Relaxed structures: CaScLi2Ga2

Biaxial strain was applied to CaScLi2Ga2 in the (0001) plane. Positive strain is tensile. The atoms and the rest of the lattice relaxed, so that the only stress is the imposed one.

CaScLi2Ga2 (P-3m1), relaxed in LDA (GPAW):
{"group": "P-3m1", "cell": {"a": 4.451, "c": 6.769}, "sites": [["Ca", "1a", 0, 0, 0], ["Ga", "2d", "1/3", "2/3", 0.69], ["Li", "2d", "1/3", "2/3", 0.286], ["Sc", "1b", 0, 0, 0.5]]}

CaScLi2Ga2 (P-3m1), relaxed in BEEF-vdW (VASP):
{"group": "P-3m1", "cell": {"a": 4.564, "c": 6.996}, "sites": [["Ca", "1a", 0, 0, 0], ["Ga", "2d", "1/3", "2/3", 0.6931], ["Li", "2d", "1/3", "2/3", 0.2925], ["Sc", "1b", 0, 0, 0.5]]}

CaScLi2Ga2 (P-3m1), +1.5% biaxial strain in the (0001) plane, relaxed in r2SCAN (our DFT code):
{"group": "P-3m1", "cell": {"a": 4.599, "c": 6.944}, "sites": [["Ca", "1a", 0, 0, 0], ["Ga", "2d", "1/3", "2/3", 0.6915], ["Li", "2d", "1/3", "2/3", 0.2923], ["Sc", "1b", 0, 0, 0.5]]}

CaScLi2Ga2 (P-3m1), +1.5% biaxial strain in the (0001) plane, relaxed in PBEsol (our DFT code):
{"group": "P-3m1", "cell": {"a": 4.569, "c": 6.83}, "sites": [["Ca", "1a", 0, 0, 0], ["Ga", "2d", "1/3", "2/3", 0.69], ["Li", "2d", "1/3", "2/3", 0.2859], ["Sc", "1b", 0, 0, 0.5]]}

CaScLi2Ga2 (P-3m1), +1.5% biaxial strain in the (0001) plane, relaxed in HSE06 (our DFT code):
{"group": "P-3m1", "cell": {"a": 4.628, "c": 6.948}, "sites": [["Ca", "1a", 0, 0, 0], ["Ga", "2d", "1/3", "2/3", 0.6898], ["Li", "2d", "1/3", "2/3", 0.2882], ["Sc", "1b", 0, 0, 0.5]]}

CaScLi2Ga2 (P-3m1), +3% biaxial strain in the (0001) plane, relaxed in r2SCAN (our DFT code):
{"group": "P-3m1", "cell": {"a": 4.667, "c": 6.894}, "sites": [["Ca", "1a", 0, 0, 0], ["Ga", "2d", "1/3", "2/3", 0.6925], ["Li", "2d", "1/3", "2/3", 0.2902], ["Sc", "1b", 0, 0, 0.5]]}

CaScLi2Ga2 (P-3m1), +3% biaxial strain in the (0001) plane, relaxed in PBEsol (our DFT code):
{"group": "P-3m1", "cell": {"a": 4.637, "c": 6.777}, "sites": [["Ca", "1a", 0, 0, 0], ["Ga", "2d", "1/3", "2/3", 0.6911], ["Li", "2d", "1/3", "2/3", 0.2836], ["Sc", "1b", 0, 0, 0.5]]}

CaScLi2Ga2 (P-3m1), +3% biaxial strain in the (0001) plane, relaxed in HSE06 (our DFT code):
{"group": "P-3m1", "cell": {"a": 4.697, "c": 6.926}, "sites": [["Ca", "1a", 0, 0, 0], ["Ga", "2d", "1/3", "2/3", 0.6898], ["Li", "2d", "1/3", "2/3", 0.2872], ["Sc", "1b", 0, 0, 0.5]]}

CaScLi2Ga2 (P-3m1), +4.5% biaxial strain in the (0001) plane, relaxed in r2SCAN (our DFT code):
{"group": "P-3m1", "cell": {"a": 4.735, "c": 6.847}, "sites": [["Ca", "1a", 0, 0, 0], ["Ga", "2d", "1/3", "2/3", 0.6938], ["Li", "2d", "1/3", "2/3", 0.2883], ["Sc", "1b", 0, 0, 0.5]]}

CaScLi2Ga2 (P-3m1), +4.5% biaxial strain in the (0001) plane, relaxed in PBEsol (our DFT code):
{"group": "P-3m1", "cell": {"a": 4.704, "c": 6.726}, "sites": [["Ca", "1a", 0, 0, 0], ["Ga", "2d", "1/3", "2/3", 0.6924], ["Li", "2d", "1/3", "2/3", 0.2814], ["Sc", "1b", 0, 0, 0.5]]}

CaScLi2Ga2 (P-3m1), +4.5% biaxial strain in the (0001) plane, relaxed in LDA (GPAW):
{"group": "P-3m1", "cell": {"a": 4.651, "c": 6.611}, "sites": [["Ca", "1a", 0, 0, 0], ["Ga", "2d", "1/3", "2/3", 0.6926], ["Li", "2d", "1/3", "2/3", 0.2798], ["Sc", "1b", 0, 0, 0.5]]}

CaScLi2Ga2 (P-3m1), +4.5% biaxial strain in the (0001) plane, relaxed in BEEF-vdW (VASP):
{"group": "P-3m1", "cell": {"a": 4.77, "c": 6.869}, "sites": [["Ca", "1a", 0, 0, 0], ["Ga", "2d", "1/3", "2/3", 0.6958], ["Li", "2d", "1/3", "2/3", 0.2891], ["Sc", "1b", 0, 0, 0.5]]}

CaScLi2Ga2 (P-3m1), +4.5% biaxial strain in the (0001) plane, relaxed in HSE06 (our DFT code):
{"group": "P-3m1", "cell": {"a": 4.765, "c": 6.902}, "sites": [["Ca", "1a", 0, 0, 0], ["Ga", "2d", "1/3", "2/3", 0.6901], ["Li", "2d", "1/3", "2/3", 0.286], ["Sc", "1b", 0, 0, 0.5]]}

CaScLi2Ga2 (P-3m1), +4.5% biaxial strain in the (0001) plane, other dimensions held, relaxed in r2SCAN (our DFT code):
{"group": "P-3m1", "cell": {"a": 4.735, "c": 6.988}, "sites": [["Ca", "1a", 0, 0, 0], ["Ga", "2d", "1/3", "2/3", 0.6905], ["Li", "2d", "1/3", "2/3", 0.2926], ["Sc", "1b", 0, 0, 0.5]]}

CaScLi2Ga2 (P-3m1), +4.5% biaxial strain in the (0001) plane, other dimensions held, relaxed in PBEsol (our DFT code):
{"group": "P-3m1", "cell": {"a": 4.704, "c": 6.883}, "sites": [["Ca", "1a", 0, 0, 0], ["Ga", "2d", "1/3", "2/3", 0.6887], ["Li", "2d", "1/3", "2/3", 0.2862], ["Sc", "1b", 0, 0, 0.5]]}

CaScLi2Ga2 (P-3m1), +4.5% biaxial strain in the (0001) plane, other dimensions held, relaxed in HSE06 (our DFT code):
{"group": "P-3m1", "cell": {"a": 4.765, "c": 6.971}, "sites": [["Ca", "1a", 0, 0, 0], ["Ga", "2d", "1/3", "2/3", 0.6887], ["Li", "2d", "1/3", "2/3", 0.2879], ["Sc", "1b", 0, 0, 0.5]]}
